Relaxed structures: BaDy2NiO5

Films of BaDy2NiO5 with (100) faces were cut to different thicknesses. Each has the bulk's composition, and bare surfaces. The in-plane lattice was held at the bulk's, and all atoms relaxed.

BaDy2NiO5 (Immm), spin-polarized, relaxed in PBEsol:
{"group": "Immm", "cell": {"a": 3.71, "b": 5.702, "c": 11.237}, "sites": [["Ba", "2a", 0, 0, 0], ["Dy", "4j", 0, 0.5, 0.2035], ["Ni", "2c", 0, 0, 0.5], ["O", "2d", 0, 0.5, 0], ["O", "8l", 0, 0.241, 0.3532]]}

The (100) surface of BaDy2NiO5 (Immm), 3.7 Å film, spin-polarized, relaxed in PBEsol:
18
Lattice="11.2375 0 0 0 5.7018 0 0 0 14.8644" pbc="T T F"
O 5.619 0 6.079
Dy 3.252 0 6.616
Dy 7.986 0 6.616
O 1.599 1.485 6.769
O 9.638 1.485 6.769
Ni 0 2.851 6.764
Ba 5.619 2.851 6.765
O 1.599 4.217 6.769
O 9.638 4.217 6.769
Ba 0 0 8.099
Ni 5.619 0 8.1
O 4.019 1.366 8.096
O 7.218 1.366 8.096
O 4.019 4.336 8.096
O 7.218 4.336 8.096
Dy 2.367 2.851 8.248
Dy 8.87 2.851 8.248
O 0 2.851 8.785
